Relaxed structures: YScTe

In YScTe, every Y atom was replaced by La or Lu. Each began in the structure of YScTe, and the atoms and the lattice relaxed within its symmetry.

YScTe (P4/nmm), relaxed in LDA (VASP):
{"group": "P4/nmm", "origin": 2, "cell": {"a": 4.154, "c": 8.163}, "sites": [["Sc", "2a", 0.25, 0.75, 0], ["Te", "2c", 0.25, 0.25, 0.2587], ["Y", "2c", 0.25, 0.25, 0.6391]]}

YScTe (P4/nmm), relaxed in SOGGA (VASP):
{"group": "P4/nmm", "origin": 2, "cell": {"a": 4.182, "c": 8.21}, "sites": [["Sc", "2a", 0.25, 0.75, 0], ["Te", "2c", 0.25, 0.25, 0.2589], ["Y", "2c", 0.25, 0.25, 0.6392]]}

YScTe (P4/nmm), relaxed in optB88-vdW (SIESTA):
{"group": "P4/nmm", "origin": 2, "cell": {"a": 4.255, "c": 8.368}, "sites": [["Sc", "2a", 0.25, 0.75, 0], ["Te", "2c", 0.25, 0.25, 0.2614], ["Y", "2c", 0.25, 0.25, 0.6398]]}

LaScTe (P4/nmm), relaxed in r2SCAN (our DFT code):
{"group": "P4/nmm", "origin": 2, "cell": {"a": 4.428, "c": 8.604}, "sites": [["La", "2c", 0.25, 0.25, 0.6456], ["Sc", "2a", 0.25, 0.75, 0], ["Te", "2c", 0.25, 0.25, 0.2468]]}

LaScTe (P4/nmm), relaxed in PBEsol (our DFT code):
{"group": "P4/nmm", "origin": 2, "cell": {"a": 4.369, "c": 8.456}, "sites": [["La", "2c", 0.25, 0.25, 0.6466], ["Sc", "2a", 0.25, 0.75, 0], ["Te", "2c", 0.25, 0.25, 0.2478]]}

LaScTe (P4/nmm), relaxed in LDA (VASP):
{"group": "P4/nmm", "origin": 2, "cell": {"a": 4.334, "c": 8.385}, "sites": [["La", "2c", 0.25, 0.25, 0.6462], ["Sc", "2a", 0.25, 0.75, 0], ["Te", "2c", 0.25, 0.25, 0.2467]]}

LaScTe (P4/nmm), relaxed in SOGGA (VASP):
{"group": "P4/nmm", "origin": 2, "cell": {"a": 4.354, "c": 8.427}, "sites": [["La", "2c", 0.25, 0.25, 0.6462], ["Sc", "2a", 0.25, 0.75, 0], ["Te", "2c", 0.25, 0.25, 0.2483]]}

LuScTe (P4/nmm), relaxed in PBEsol (our DFT code):
{"group": "P4/nmm", "origin": 2, "cell": {"a": 4.127, "c": 8.126}, "sites": [["Lu", "2c", 0.25, 0.25, 0.6365], ["Sc", "2a", 0.25, 0.75, 0], ["Te", "2c", 0.25, 0.25, 0.2628]]}

LuScTe (P4/nmm), relaxed in LDA (VASP):
{"group": "P4/nmm", "origin": 2, "cell": {"a": 4.084, "c": 8.059}, "sites": [["Lu", "2c", 0.25, 0.25, 0.6363], ["Sc", "2a", 0.25, 0.75, 0], ["Te", "2c", 0.25, 0.25, 0.2631]]}

LuScTe (P4/nmm), relaxed in SOGGA (VASP):
{"group": "P4/nmm", "origin": 2, "cell": {"a": 4.117, "c": 8.113}, "sites": [["Lu", "2c", 0.25, 0.25, 0.6362], ["Sc", "2a", 0.25, 0.75, 0], ["Te", "2c", 0.25, 0.25, 0.2624]]}

LuScTe (P4/nmm), relaxed in optB88-vdW (SIESTA):
{"group": "P4/nmm", "origin": 2, "cell": {"a": 4.2, "c": 8.232}, "sites": [["Lu", "2c", 0.25, 0.25, 0.6388], ["Sc", "2a", 0.25, 0.75, 0], ["Te", "2c", 0.25, 0.25, 0.2649]]}
